Relaxed structures: Ti3Ir2Sn3

In Ti3Ir2Sn3, one Ti atom in 9 was replaced by Sc or Hf. All runs used one cell of 24 atoms, in which the atoms and the lattice relaxed.

Ti3Ir2Sn3 (P-62m), relaxed in r2SCAN+SOC:
{"group": "P-62m", "cell": {"a": 7.423, "c": 2.986}, "sites": [["Ir", "2d", "1/3", "2/3", 0.5], ["Sn", "3g", 0, 0.7443, 0.5], ["Ti", "3f", 0, 0.3875, 0]]}

Ti3Ir2Sn3 (P-62m), relaxed in HISS:
{"group": "P-62m", "cell": {"a": 7.353, "c": 2.968}, "sites": [["Ir", "2d", "1/3", "2/3", 0.5], ["Sn", "3g", 0, 0.7461, 0.5], ["Ti", "3f", 0, 0.388, 0]]}

Sc substituting for Ti in Ti3Ir2Sn3 (P-62m), 1 in 9, relaxed in r2SCAN:
{"group": "Amm2", "cell": {"a": 9.065, "b": 12.886, "c": 7.409}, "sites": [["Ir", "4e", 0.5, 0.1658, 0.4986], ["Ir", "8f", 0.1718, 0.1683, 0.5004], ["Sc", "2a", 0, 0, 0.3956], ["Sn", "2b", 0.5, 0, 0.7462], ["Sn", "4c", 0.1695, 0, 0.747], ["Sn", "4e", 0.5, 0.128, 0.1257], ["Sn", "8f", 0.1685, 0.1282, 0.1263], ["Ti", "4c", 0.3358, 0, 0.39], ["Ti", "4d", 0, 0.1945, 0.8056], ["Ti", "8f", 0.334, 0.1943, 0.8044]]}

Sc substituting for Ti in Ti3Ir2Sn3 (P-62m), 1 in 9, relaxed in PBEsol:
{"group": "Amm2", "cell": {"a": 8.983, "b": 12.809, "c": 7.371}, "sites": [["Ir", "4e", 0.5, 0.1661, 0.4988], ["Ir", "8f", 0.1714, 0.1683, 0.5004], ["Sc", "2a", 0, 0, 0.3955], ["Sn", "2b", 0.5, 0, 0.7467], ["Sn", "4c", 0.1693, 0, 0.7474], ["Sn", "4e", 0.5, 0.1276, 0.1256], ["Sn", "8f", 0.1683, 0.1278, 0.1261], ["Ti", "4c", 0.3362, 0, 0.3899], ["Ti", "4d", 0, 0.1946, 0.8052], ["Ti", "8f", 0.3341, 0.1944, 0.8045]]}

Sc substituting for Ti in Ti3Ir2Sn3 (P-62m), 1 in 9, relaxed in r2SCAN+SOC:
{"group": "Amm2", "cell": {"a": 9.059, "b": 12.89, "c": 7.41}, "sites": [["Ir", "4e", 0.5, 0.1659, 0.4987], ["Ir", "8f", 0.1717, 0.1683, 0.5004], ["Sc", "2a", 0, 0, 0.3949], ["Sn", "2b", 0.5, 0, 0.7458], ["Sn", "4c", 0.1695, 0, 0.7465], ["Sn", "4e", 0.5, 0.1282, 0.126], ["Sn", "8f", 0.1685, 0.1284, 0.1265], ["Ti", "4c", 0.3359, 0, 0.3896], ["Ti", "4d", 0, 0.1943, 0.8056], ["Ti", "8f", 0.3341, 0.1941, 0.8047]]}

Sc substituting for Ti in Ti3Ir2Sn3 (P-62m), 1 in 9, relaxed in HSE06:
{"group": "Amm2", "cell": {"a": 9.033, "b": 12.839, "c": 7.369}, "sites": [["Ir", "4e", 0.5, 0.1658, 0.4985], ["Ir", "8f", 0.1717, 0.1683, 0.5003], ["Sc", "2a", 0, 0, 0.396], ["Sn", "2b", 0.5, 0, 0.7472], ["Sn", "4c", 0.1697, 0, 0.748], ["Sn", "4e", 0.5, 0.1274, 0.125], ["Sn", "8f", 0.1687, 0.1276, 0.1256], ["Ti", "4c", 0.3353, 0, 0.3904], ["Ti", "4d", 0, 0.1946, 0.8065], ["Ti", "8f", 0.334, 0.1943, 0.8041]]}

Sc substituting for Ti in Ti3Ir2Sn3 (P-62m), 1 in 9, relaxed in HISS:
{"group": "Amm2", "cell": {"a": 8.997, "b": 12.796, "c": 7.336}, "sites": [["Ir", "4e", 0.5, 0.1659, 0.4988], ["Ir", "8f", 0.1714, 0.1685, 0.5005], ["Sc", "2a", 0, 0, 0.3952], ["Sn", "2b", 0.5, 0, 0.7469], ["Sn", "4c", 0.1698, 0, 0.7477], ["Sn", "4e", 0.5, 0.1274, 0.1252], ["Sn", "8f", 0.1689, 0.1275, 0.1255], ["Ti", "4c", 0.3351, 0, 0.3906], ["Ti", "4d", 0, 0.1949, 0.8065], ["Ti", "8f", 0.3342, 0.1945, 0.8041]]}

Hf substituting for Ti in Ti3Ir2Sn3 (P-62m), 1 in 9, relaxed in r2SCAN:
{"group": "Amm2", "cell": {"a": 9.02, "b": 12.908, "c": 7.442}, "sites": [["Hf", "2a", 0, 0, 0.392], ["Ir", "4e", 0.5, 0.1668, 0.4995], ["Ir", "8f", 0.1702, 0.1679, 0.501], ["Sn", "2b", 0.5, 0, 0.7442], ["Sn", "4c", 0.1694, 0, 0.7486], ["Sn", "4e", 0.5, 0.1282, 0.1266], ["Sn", "8f", 0.1688, 0.1288, 0.126], ["Ti", "4c", 0.3376, 0, 0.3871], ["Ti", "4d", 0, 0.1938, 0.8051], ["Ti", "8f", 0.3342, 0.1938, 0.8055]]}

Hf substituting for Ti in Ti3Ir2Sn3 (P-62m), 1 in 9, relaxed in PBEsol:
{"group": "Amm2", "cell": {"a": 8.944, "b": 12.835, "c": 7.401}, "sites": [["Hf", "2a", 0, 0, 0.3918], ["Ir", "4e", 0.5, 0.1668, 0.4995], ["Ir", "8f", 0.1702, 0.168, 0.5011], ["Sn", "2b", 0.5, 0, 0.7448], ["Sn", "4c", 0.1692, 0, 0.7491], ["Sn", "4e", 0.5, 0.1278, 0.1264], ["Sn", "8f", 0.1688, 0.1285, 0.1257], ["Ti", "4c", 0.3377, 0, 0.3874], ["Ti", "4d", 0, 0.1941, 0.8049], ["Ti", "8f", 0.3343, 0.1939, 0.8055]]}

Hf substituting for Ti in Ti3Ir2Sn3 (P-62m), 1 in 9, relaxed in r2SCAN+SOC:
{"group": "Amm2", "cell": {"a": 9.012, "b": 12.911, "c": 7.444}, "sites": [["Hf", "2a", 0, 0, 0.3915], ["Ir", "4e", 0.5, 0.1667, 0.4995], ["Ir", "8f", 0.1701, 0.1679, 0.5009], ["Sn", "2b", 0.5, 0, 0.7438], ["Sn", "4c", 0.1694, 0, 0.7482], ["Sn", "4e", 0.5, 0.1284, 0.1269], ["Sn", "8f", 0.1688, 0.1291, 0.1262], ["Ti", "4c", 0.3376, 0, 0.3867], ["Ti", "4d", 0, 0.1936, 0.8053], ["Ti", "8f", 0.3342, 0.1936, 0.8058]]}

Hf substituting for Ti in Ti3Ir2Sn3 (P-62m), 1 in 9, relaxed in HSE06:
{"group": "Amm2", "cell": {"a": 8.992, "b": 12.862, "c": 7.401}, "sites": [["Hf", "2a", 0, 0, 0.3918], ["Ir", "4e", 0.5, 0.1672, 0.4998], ["Ir", "8f", 0.1703, 0.1685, 0.5014], ["Sn", "2b", 0.5, 0, 0.7447], ["Sn", "4c", 0.1695, 0, 0.7495], ["Sn", "4e", 0.5, 0.1273, 0.126], ["Sn", "8f", 0.169, 0.1281, 0.1254], ["Ti", "4c", 0.3375, 0, 0.3867], ["Ti", "4d", 0, 0.1939, 0.8054], ["Ti", "8f", 0.3341, 0.194, 0.8053]]}
